Crystal record: Sb4Se3S3 (Pmn21)

This crystal was modelled from Sb2Se3 (Pnma) by replacing 50% of the Se by S in an ordered pattern.

PBE+D3(BJ): plane-wave DFT (VASP), gave the structure
PBE0@PBE: hybrid DFT (GPAW), at the PBE+D3(BJ) geometry

Computing times, on virtual CPUs of a shared server
Method | k-points | One run
PBE+D3(BJ) (VASP) | 2×5×2 | not given
r2SCAN (VASP) | 2×5×2 | not given
PBE0@PBE (GPAW) | 1×3×1 | 90 s on 4 CPUs
One run is the wall time to compute the 20-atom cell from scratch, at fixed geometry with those k-points, plus any analysis of its bands, orbitals and charges, which differs between methods.

The PBE0@PBE k-mesh misses a band edge, which was reached by a step of 0.09 eV along the PBE+D3(BJ) bands. The formation energy's elemental references include the S8 molecule.

Property | PBE+D3(BJ) | PBE0@PBE
Band gap (eV) | 0.91 | 1.98
Formation energy (eV/atom) | −0.319 | n/a
Volume per atom (Å³) | 25.02 | n/a

In PBE+D3(BJ) the gap is nearly direct; the valence edge is mainly Se p, S p and Sb s.

The measured band gap is 1.31 eV (Yang et al., 2015; the middle of 3 reports; on samples of about this composition whose sites are disordered), while PBE0@PBE gives 1.98 eV.

At 0 K, the machine-learned potential SevenNet-0+D3(BJ) finds no imaginary vibration in a supercell of 80 atoms. Its PBE+D3(BJ) energy of mixing from Sb2Se3 and Sb2S3 in the Pnma structure is +7 meV/atom.

data_Sb4Se3S3
_symmetry_space_group_name_H-M 'Pmn21'
_symmetry_Int_Tables_number 31
_cell_length_a 3.917
_cell_length_b 11.477
_cell_length_c 11.134
_cell_angle_alpha 90
_cell_angle_beta 90
_cell_angle_gamma 90
loop_
_atom_site_label
_atom_site_fract_x
_atom_site_fract_y
_atom_site_fract_z
S1 0 0.2087 0.6225
Se1 0 0.6851 0.8626
Se2 0 0.5289 0.2028
S2 0 0.0466 0.3113
Se3 0 0.8873 0.553
S3 0 0.366 0.9407
Sb1 0 0.4107 0.5385
Sb2 0 0.8925 0.9649
Sb3 0 0.7331 0.3299
Sb4 0 0.2258 0.1738